Relaxed structures: AgIn3

In AgIn3, every In atom was replaced by Al, Sn or Au. Each began in the structure of AgIn3, and the atoms and the lattice relaxed within its symmetry.

AgIn3 (P-3m1), relaxed in PBEsol (our DFT code):
{"group": "P-3m1", "cell": {"a": 3.266, "c": 9.96}, "sites": [["Ag", "1b", 0, 0, 0.5], ["In", "1a", 0, 0, 0], ["In", "2d", "1/3", "2/3", 0.2739]]}

AgIn3 (P-3m1), relaxed in PBE+D3(BJ) (VASP):
{"group": "P-3m1", "cell": {"a": 3.277, "c": 10.072}, "sites": [["Ag", "1b", 0, 0, 0.5], ["In", "1a", 0, 0, 0], ["In", "2d", "1/3", "2/3", 0.2722]]}

AgIn3 (P-3m1), relaxed in r2SCAN (our DFT code):
{"group": "P-3m1", "cell": {"a": 3.299, "c": 10.069}, "sites": [["Ag", "1b", 0, 0, 0.5], ["In", "1a", 0, 0, 0], ["In", "2d", "1/3", "2/3", 0.2733]]}

AgIn3 (P-3m1), relaxed in AM05 (SIESTA):
{"group": "P-3m1", "cell": {"a": 3.27, "c": 10.034}, "sites": [["Ag", "1b", 0, 0, 0.5], ["In", "1a", 0, 0, 0], ["In", "2d", "1/3", "2/3", 0.2734]]}

AgAl3 (P-3m1), relaxed in PBEsol (our DFT code):
{"group": "P-3m1", "cell": {"a": 2.862, "c": 9.176}, "sites": [["Ag", "1b", 0, 0, 0.5], ["Al", "1a", 0, 0, 0], ["Al", "2d", "1/3", "2/3", 0.2519]]}

AgAl3 (P-3m1), relaxed in PBE+D3(BJ) (VASP):
{"group": "P-3m1", "cell": {"a": 2.848, "c": 9.143}, "sites": [["Ag", "1b", 0, 0, 0.5], ["Al", "1a", 0, 0, 0], ["Al", "2d", "1/3", "2/3", 0.2494]]}

AgAl3 (P-3m1), relaxed in r2SCAN (our DFT code):
{"group": "P-3m1", "cell": {"a": 2.858, "c": 9.193}, "sites": [["Ag", "1b", 0, 0, 0.5], ["Al", "1a", 0, 0, 0], ["Al", "2d", "1/3", "2/3", 0.2492]]}

AgAl3 (P-3m1), relaxed in AM05 (SIESTA):
{"group": "P-3m1", "cell": {"a": 2.846, "c": 9.14}, "sites": [["Ag", "1b", 0, 0, 0.5], ["Al", "1a", 0, 0, 0], ["Al", "2d", "1/3", "2/3", 0.2511]]}

AgSn3 (P-3m1), unstable to distortion according to a learned potential, relaxed in PBE+D3(BJ) (VASP):
{"group": "P-3m1", "cell": {"a": 3.294, "c": 10.285}, "sites": [["Ag", "1b", 0, 0, 0.5], ["Sn", "1a", 0, 0, 0], ["Sn", "2d", "1/3", "2/3", 0.2741]]}

AgSn3 (P-3m1), unstable to distortion according to a learned potential, relaxed in r2SCAN (our DFT code):
{"group": "P-3m1", "cell": {"a": 3.313, "c": 10.396}, "sites": [["Ag", "1b", 0, 0, 0.5], ["Sn", "1a", 0, 0, 0], ["Sn", "2d", "1/3", "2/3", 0.2761]]}

AgSn3 (P-3m1), unstable to distortion according to a learned potential, relaxed in AM05 (SIESTA):
{"group": "P-3m1", "cell": {"a": 3.29, "c": 10.311}, "sites": [["Ag", "1b", 0, 0, 0.5], ["Sn", "1a", 0, 0, 0], ["Sn", "2d", "1/3", "2/3", 0.2759]]}

AgAu3 (P-3m1), relaxed in PBEsol (our DFT code):
{"group": "P-3m1", "cell": {"a": 2.862, "c": 9.528}, "sites": [["Ag", "1b", 0, 0, 0.5], ["Au", "1a", 0, 0, 0], ["Au", "2d", "1/3", "2/3", 0.2531]]}

AgAu3 (P-3m1), relaxed in PBE+D3(BJ) (VASP):
{"group": "P-3m1", "cell": {"a": 2.874, "c": 9.583}, "sites": [["Ag", "1b", 0, 0, 0.5], ["Au", "1a", 0, 0, 0], ["Au", "2d", "1/3", "2/3", 0.2533]]}

AgAu3 (P-3m1), relaxed in r2SCAN (our DFT code):
{"group": "P-3m1", "cell": {"a": 2.886, "c": 9.683}, "sites": [["Ag", "1b", 0, 0, 0.5], ["Au", "1a", 0, 0, 0], ["Au", "2d", "1/3", "2/3", 0.254]]}

AgAu3 (P-3m1), relaxed in AM05 (SIESTA):
{"group": "P-3m1", "cell": {"a": 2.868, "c": 9.486}, "sites": [["Ag", "1b", 0, 0, 0.5], ["Au", "1a", 0, 0, 0], ["Au", "2d", "1/3", "2/3", 0.2523]]}

AgSn3 (P-3m1), held on the lattice of AgIn3, relaxed in PBEsol (our DFT code):
{"group": "P-3m1", "cell": {"a": 3.266, "c": 9.96}, "sites": [["Ag", "1b", 0, 0, 0.5], ["Sn", "1a", 0, 0, 0], ["Sn", "2d", "1/3", "2/3", 0.2745]]}

AgSn3 (P-3m1), held on the lattice of AgIn3, relaxed in PBE+D3(BJ) (VASP):
{"group": "P-3m1", "cell": {"a": 3.278, "c": 10.069}, "sites": [["Ag", "1b", 0, 0, 0.5], ["Sn", "1a", 0, 0, 0], ["Sn", "2d", "1/3", "2/3", 0.2731]]}

AgSn3 (P-3m1), held on the lattice of AgIn3, relaxed in r2SCAN (our DFT code):
{"group": "P-3m1", "cell": {"a": 3.3, "c": 10.065}, "sites": [["Ag", "1b", 0, 0, 0.5], ["Sn", "1a", 0, 0, 0], ["Sn", "2d", "1/3", "2/3", 0.2742]]}

AgSn3 (P-3m1), held on the lattice of AgIn3, relaxed in AM05 (SIESTA):
{"group": "P-3m1", "cell": {"a": 3.272, "c": 10.033}, "sites": [["Ag", "1b", 0, 0, 0.5], ["Sn", "1a", 0, 0, 0], ["Sn", "2d", "1/3", "2/3", 0.274]]}
